Relaxed structures: Ta5NbC6

Films of Ta5NbC6 with (010) faces were cut to different thicknesses. Each has the bulk's composition, and bare surfaces. Indices refer to the conventional cell of the ordered crystal (C2/m). On the cubic axes of the simpler crystal in which Nb and Ta aren't told apart, (010) is of the type {110}. The in-plane lattice was held at the bulk's, and all atoms relaxed.

The (010) surface of Ta5NbC6 (C2/m), 4.8 Å film, relaxed in PBE (Quantum ESPRESSO):
12
Lattice="5.481 0.0001 0 -1.8186 5.1703 0 0 0 16.1925" pbc="T T F"
C 3.65 1.284 6.499
C 0.013 3.887 6.499
Ta 0 0 6.682
Ta 1.831 2.585 6.682
Ta 2.741 0 8.096
C 0.919 1.29 8.096
Nb -0.909 2.585 8.096
C 2.743 3.88 8.096
Ta 0 0 9.51
Ta 1.831 2.585 9.51
C 3.65 1.284 9.694
C 0.013 3.887 9.694

The (010) surface of Ta5NbC6 (C2/m), 9.5 Å film, relaxed in PBE (Quantum ESPRESSO):
24
Lattice="5.481 0.0001 0 -1.8186 5.1703 0 0 0 20.9451" pbc="T T F"
C 3.65 1.283 6.499
C 0.012 3.888 6.499
Ta 0 0 6.697
Ta 1.831 2.585 6.697
Ta 2.741 0 8.002
Nb -0.909 2.585 7.992
C 0.922 1.287 8.08
C 2.74 3.883 8.08
Ta 0 0 9.661
C 3.652 1.286 9.695
Ta 1.831 2.585 9.655
C 0.01 3.884 9.695
Ta 2.741 0 11.29
C 0.919 1.299 11.25
Ta -0.909 2.585 11.284
C 2.743 3.871 11.25
C 3.65 1.298 12.865
Ta 1.831 2.585 12.943
C 0.013 3.872 12.865
Nb 0 0 12.953
Ta 2.741 0 14.249
Ta -0.909 2.585 14.248
C 0.922 1.303 14.446
C 2.741 3.868 14.446

The (010) surface of Ta5NbC6 (C2/m), 14.3 Å film, relaxed in PBE (Quantum ESPRESSO):
36
Lattice="5.481 0.0001 0 -1.8186 5.1703 0 0 0 25.6977" pbc="T T F"
C 3.651 1.284 6.5
C 0.012 3.886 6.5
Ta 0 0 6.706
Ta 1.831 2.585 6.705
Ta 2.741 0 8.001
Nb -0.909 2.585 7.991
C 0.922 1.287 8.079
C 2.741 3.883 8.079
Ta 0 0 9.68
C 3.653 1.285 9.698
Ta 1.831 2.585 9.673
C 0.01 3.885 9.698
C 0.921 1.301 11.249
C 2.742 3.87 11.249
Ta 2.741 0 11.3
Ta -0.909 2.585 11.294
Nb 0 0 12.849
C 3.643 1.304 12.849
Ta 1.831 2.585 12.849
C 0.019 3.867 12.849
Ta 2.741 0 14.398
C 0.921 1.301 14.448
Ta -0.909 2.585 14.404
C 2.742 3.87 14.448
Ta 0 0 16.018
C 3.653 1.285 15.999
Ta 1.831 2.585 16.025
C 0.01 3.885 15.999
C 0.922 1.287 17.619
C 2.741 3.883 17.619
Ta 2.741 0 17.697
Nb -0.909 2.585 17.707
Ta 0 0 18.992
Ta 1.831 2.585 18.993
C 3.651 1.284 19.198
C 0.012 3.886 19.198
